Sr4Fe6TeO16 (Fmm2)

The starting structure is that of Sr4Al6WO16 (I-43m), with Al replaced by Fe, and W replaced by Te.

VASP relaxed the atoms and the lattice in PBE+U, with PBE PAW potentials (O, Fe_pv, Sr_sv, Te), a 520 eV cutoff, Gaussian smearing of 0.05 eV, U = 5.3 eV on Fe d and 3×3×3 k-points along the computed cell's own vectors. r2SCAN was run once at that geometry, with no U, from the same starting spins. The spins are collinear and spin–orbit coupling is left out, so no moment has an orbital part. An atom's moment is the part within a sphere round it, so the atoms' moments needn't add up to the cell's. In a test, such moments on V to Ni lay typically 0.2 to 0.4 μB from measured ordered moments. In a test, a search of spin orders like the one below ended with antiparallel spins for three in four known antiferromagnets, and with parallel ones for seven in eight ferromagnets.

Computing times, on virtual CPUs of a shared Intel Xeon server
Method | k-points | Work | Runs | Total CPU time
PBE+U (VASP) | 3×3×3 | 1 cell of 27 atoms, relaxed | 8 | 3.9 h
r2SCAN (VASP) | 3×3×3 | 1 cell of 27 atoms, fixed geometry | 1 | 91 min
A total includes any relaxation, mostly from another method's geometry, and further runs for band edges, spin states, other properties or references, whose cells and meshes can differ.

A machine-learned potential finds that the relaxed structure, once disturbed, distorts and gains about 11 meV per atom or more. The PBE+U formation energy is against the pure elements, each relaxed by the same method but with no U on Fe. It includes the fitted corrections of Wang et al. (2021) that the Materials Project uses: −0.687 eV for each O and −2.256 eV for each Fe. In a test on known compounds, such values lay typically 0.05 eV per atom from measured enthalpies, and over 0.18 in one case of ten. It doesn't show whether the crystal is stable against other compounds.

The crystal is orthorhombic (Fmm2). Its 27-atom cell in JSON:
{"lattice_angstrom": [[-5.0276, 5.0276, 5.0537], [5.0276, -5.0276, 5.0537], [5.0081, 5.0081, -5.0537]], "species": ["O", "O", "O", "O", "O", "O", "O", "O", "O", "O", "O", "O", "O", "O", "O", "O", "Fe", "Fe", "Fe", "Fe", "Fe", "Fe", "Sr", "Sr", "Sr", "Sr", "Te"], "fractional": [[0.0012, 0.6338, 0.3086], [0.6683, 0.3622, 0.3604], [0.0019, 0.3079, 0.6396], [0.6955, 0.6955, 0.3298], [0.6925, 0.3251, 0.6914], [0.3079, 0.0019, 0.6396], [0.3656, 0.3656, 0.6702], [0.6338, 0.0012, 0.3086], [0.634, 0.3131, 0.0], [0.3622, 0.6683, 0.3604], [0.3131, 0.634, 0.0], [0.7865, 0.7865, 0.7895], [0.2049, 0.9947, 0.0], [0.9947, 0.2049, 0.0], [0.9969, 0.9969, 0.2105], [0.3251, 0.6925, 0.6914], [0.2524, 0.5017, 0.749], [0.7513, 0.2513, 0.5], [0.5017, 0.2524, 0.749], [0.7527, 0.5034, 0.251], [0.2513, 0.7513, 0.5], [0.5034, 0.7527, 0.251], [0.4788, 0.0071, 0.0], [0.0034, 0.0034, 0.4855], [0.518, 0.518, 0.5145], [0.0071, 0.4788, 0.0], [0.9958, 0.9958, 0.0]]}

Spin moments in μB, in the same order of atoms:
PBE+U: −0.01 0.23 0.23 0.00 0.01 −0.23 0.00 0.01 0.00 −0.23 0.00 0.00 0.00 0.00 0.00 −0.01 4.16 4.20 −4.16 4.16 −4.20 −4.16 0.00 0.00 0.00 0.00 0.00
r2SCAN: −0.01 0.30 0.30 0.00 0.01 −0.30 0.00 0.01 0.00 −0.30 0.00 0.00 0.00 0.00 0.00 −0.01 3.90 3.95 −3.90 3.90 −3.95 −3.90 0.00 0.00 0.00 0.00 0.00

Net spin moment of the 27-atom cell: PBE+U gives 0.00 μB, r2SCAN gives 0.00 μB
Formation energy: PBE+U gives −2.134 eV/atom
Volume: PBE+U gives 18.85 Å³ per atom

In PBE+U the state given has antiparallel spins that cancel, and a gap at the computed k-points. Its spins started with sizes of 5 μB on Fe. The crystal was first relaxed from a start with parallel spins, and two other patterns of signs were then tried at that geometry. The lower lay 175 meV per atom of Fe below the first state, so it was relaxed in its turn and is the one given. The first had parallel spins, with a net moment of 30.00 μB for this cell. An order that wasn't tried may lie lower. The relaxation kept the symmetry of the atoms and their starting spins. Any distortions of under 0.02 Å were then averaged out. The crystal started in the space group I-43m and ended in Fmm2. That change may belong to this one state at 0 K, and need not be seen in a sample.